Tetragonal Mg4ZnO5 from first principles

The starting structure is that of MgO (Fm-3m), with 1/5 of the Mg replaced by Zn in one ordered arrangement.

How was it computed?
PBE: plane-wave DFT, gave the structure
HSEsol: hybrid DFT, at the PBE geometry
MACE-MPA-0: machine-learned potential, relaxed for itself
r2SCAN: meta-GGA DFT, relaxed for itself

Computing times, on virtual CPUs of a shared Intel Xeon (Granite Rapids) server
Method | k-points | One run
PBE | 8×8×8 | 74 s on 1 CPU
r2SCAN | 8×8×8 | 45 s on 1 CPU
HSEsol | 4×4×4 | 3 min on 1 CPU
MACE-MPA-0 | n/a | under 1 s on 1 CPU
One run is the wall time to compute the 10-atom cell from scratch, at fixed geometry with those k-points, plus any analysis of its bands, orbitals and charges, which differs between methods.

Where are the atoms?
The crystal is tetragonal (I4/m). Its primitive cell in extended XYZ format, in Å:
10
Lattice="-3.3767 3.3767 2.1332 3.3767 -3.3767 2.1332 3.3767 3.3767 -2.1332" pbc="T T T"
O 2.683 1.32 0
O 0.694 2.056 2.133
O 2.056 -0.694 2.133
O 0 0 0
O 1.32 4.07 0
Mg -1.352 2.687 2.133
Mg 4.729 0.689 0
Mg 2.687 1.352 2.133
Mg 0.689 2.025 0
Zn 0 0 2.133

Mg has 6 O at 2.11 to 2.14 Å; Zn has 6 O at 2.13 to 2.17 Å.

What does the calculation predict?
Property | PBE | HSEsol | MACE-MPA-0 | r2SCAN
Band gap (eV) | 3.13 | 4.84 | n/a | 4.11
Formation energy (eV/atom) | −2.406 | n/a | −2.560 | −2.687
Volume per atom (Å³) | 9.73 | n/a | 9.74 | 9.38
Bulk modulus (GPa) | n/a | n/a | 154 | n/a
Harmonic-mean electron mass (m_e) | 0.319 | n/a | n/a | 0.350

In PBE the gap is indirect; the valence edge is mainly O p; the conduction edge is mainly Mg s, O s and Zn s.

What is known of its stability?
At 0 K, MACE-MPA-0 finds no imaginary vibration in a supercell of 80 atoms.